PdAu2Cu5 (P4/mmm)

The starting structure is that of AuCu3 (Pm-3m), with 1/6 of the Cu replaced by Pd in one ordered arrangement.

How was it computed?
The DFT code relaxed the cell in PBE, with the DFT code's soft PAW datasets, plane waves to 420 eV, Gaussian smearing of 0.1 eV. A copy was also relaxed with the machine-learned potential PET-MAD-S 1.6.

Computing times, on virtual CPUs of a shared Intel Xeon (Granite Rapids) server
Method | k-points | One run
PBE | 10×10×6 | 2 min on 1 CPU
r2SCAN | 10×10×6 | 1.7 min on 2 CPUs
PET-MAD-S 1.6 | n/a | under 1 s on 1 CPU
One run is the wall time to compute the 8-atom cell from scratch, at fixed geometry with those k-points, plus any analysis of its bands, orbitals and charges, which differs between methods.

The density of states is a broadened average over interpolated bands, and can be 20% or more from the value at the Fermi level itself. The k-mesh alone can make changes of about 3% in the density of states, so its trend here is hardly resolved.

Where are the atoms?
data_PdAu2Cu5
_symmetry_space_group_name_H-M 'P4/mmm'
_symmetry_Int_Tables_number 123
_cell_length_a 3.918
_cell_length_b 3.918
_cell_length_c 7.269
_cell_angle_alpha 90
_cell_angle_beta 90
_cell_angle_gamma 90
loop_
_atom_site_label
_atom_site_fract_x
_atom_site_fract_y
_atom_site_fract_z
Cu1 0 0.5 0.246
Cu2 0.5 0.5 0
Pd1 0.5 0.5 0.5
Au1 0 0 0
Au2 0 0 0.5

What is known of its stability?
At 0 K, PBE finds no imaginary vibration at the zone centre.

What does the calculation predict?
Property | Method and value
Formation energy (eV/atom) | PBE gives −0.078, PET-MAD-S 1.6 gives −0.072
Bulk modulus (GPa) | PBE gives 145, PET-MAD-S 1.6 gives 139
Density of states within 0.4 eV of E_F (states/eV per atom) | PBE gives 0.29
Shear modulus (GPa) | PBE gives 48, PET-MAD-S 1.6 gives 50